Relaxed structures: Mg6ZnO7

One point defect at a time was put into Mg6ZnO7: Mg vacancy (site 2 of 3); Zn-on-Mg antisite (site 2 of 3); Mg vacancy (site 3 of 3). The perfect cell has 42 atoms. Its lattice was held, and the atoms relaxed.

A neutral Mg vacancy (site 2 of 3) in Mg6ZnO7 (C2/m), 42-atom cell, spin-polarized, relaxed in PBEsol (VASP):
41
Lattice="4.9459 4.4775 0.0007 -4.9459 4.4775 -0.0007 -0.8979 0 8.9023" pbc="T T T"
Zn 4.94 4.478 0.045
O 1.38 1.502 0.632
O 1.384 4.478 0.645
O 1.38 7.453 0.632
Mg -2.209 4.478 1.235
Mg 2.715 2.975 1.289
Mg 2.715 5.98 1.289
O -0.882 2.982 1.891
O 4.061 4.478 1.907
O -0.882 5.973 1.891
Mg 0.466 1.469 2.602
Mg 0.452 4.478 2.551
Mg 0.466 7.486 2.602
O -3.097 4.478 3.046
O 1.797 2.988 3.172
O 1.797 5.967 3.172
Mg -1.882 3.039 3.854
Mg 3.187 4.478 3.872
Mg -1.882 5.917 3.854
O -0.53 1.578 4.413
O -0.53 7.377 4.413
O -0.459 4.478 4.452
Mg 0.897 2.936 5.072
Mg 0.897 6.019 5.072
O 2.248 4.478 5.731
O -2.638 2.899 5.769
O -2.638 6.056 5.769
Mg -1.302 1.458 6.341
Mg -1.409 4.478 6.326
Mg -1.302 7.497 6.341
O 0.008 2.983 6.988
O 0.008 5.972 6.988
O -5.005 4.478 7.134
Mg -3.605 3 7.572
Mg 1.332 4.478 7.612
Mg -3.605 5.956 7.572
O -2.271 4.478 8.239
O -2.273 1.481 8.277
O -2.273 7.474 8.277
Zn -0.886 2.976 8.893
Zn -0.886 5.979 8.893

A neutral Zn-on-Mg antisite (site 2 of 3) in Mg6ZnO7 (C2/m), 42-atom cell, relaxed in PBEsol (VASP):
42
Lattice="4.9459 4.4775 0.0007 -4.9459 4.4775 -0.0007 -0.8979 0 8.9023" pbc="T T T"
Zn 4.94 4.478 0.019
O 1.385 1.493 0.651
O 1.384 4.478 0.652
O 1.385 7.462 0.651
Mg 2.715 2.983 1.276
Mg -2.223 4.478 1.258
Mg 2.715 5.972 1.276
O -0.901 2.986 1.928
O 4.043 4.478 1.938
O -0.901 5.97 1.928
Mg 0.455 1.493 2.54
Mg 0.454 4.478 2.538
Mg 0.455 7.462 2.54
O 1.799 2.983 3.181
O -3.134 4.478 3.151
O 1.799 5.972 3.181
Mg -1.808 2.993 3.824
Mg 3.149 4.478 3.831
Mg -1.808 5.962 3.824
O -0.465 1.51 4.443
O -0.465 7.445 4.443
O -0.453 4.478 4.451
Mg 0.901 2.983 5.076
Zn -4.044 4.478 5.07
Mg 0.901 5.972 5.076
O -2.684 2.967 5.731
O 2.25 4.478 5.724
O -2.684 5.988 5.731
Mg -1.345 1.484 6.369
Mg -1.356 4.478 6.362
Mg -1.345 7.471 6.369
O 0.006 2.983 6.97
O -4.953 4.478 6.998
O 0.006 5.972 6.97
Mg -3.614 2.985 7.625
Mg 1.333 4.478 7.629
Mg -3.614 5.97 7.625
O -2.281 4.478 8.244
O -2.282 1.492 8.254
O -2.282 7.463 8.254
Zn -0.896 2.983 8.901
Zn -0.896 5.972 8.901

A neutral Mg vacancy (site 3 of 3) in Mg6ZnO7 (C2/m), 42-atom cell, spin-polarized, relaxed in PBEsol (VASP):
41
Lattice="4.9459 4.4775 0.0007 -4.9459 4.4775 -0.0007 -0.8979 0 8.9023" pbc="T T T"
O 1.398 1.495 0.649
O 1.398 7.46 0.649
O 1.295 4.478 0.722
Mg 2.722 2.994 1.24
Mg 2.722 5.962 1.24
Mg -2.217 4.478 1.266
O -0.888 2.987 1.921
O 4.05 4.478 1.892
O -0.888 5.969 1.921
Mg 0.471 1.501 2.532
Mg 0.471 7.454 2.532
Mg 0.449 4.478 2.584
O 1.809 2.982 3.163
O -3.134 4.478 3.173
O 1.809 5.973 3.163
Mg -1.809 2.975 3.845
Mg 3.155 4.478 3.794
Mg -1.809 5.98 3.845
O -0.443 1.497 4.428
O -0.443 7.458 4.428
O -0.459 4.478 4.472
Mg 0.901 3.014 5.135
Mg -4.055 4.478 5.081
Mg 0.901 5.941 5.135
O 2.28 4.478 5.618
O -2.727 2.981 5.729
O -2.727 5.974 5.729
Mg -1.421 1.447 6.366
Mg -1.313 4.478 6.406
Mg -1.421 7.508 6.366
O -0.097 2.891 6.967
O -4.966 4.478 6.985
O -0.097 6.064 6.967
Mg -3.637 2.95 7.617
Mg -3.637 6.005 7.617
O -2.158 1.616 8.319
O -2.285 4.478 8.255
O -2.158 7.339 8.319
Zn -0.823 3.032 8.869
Zn 4.014 4.478 8.865
Zn -0.823 5.924 8.869
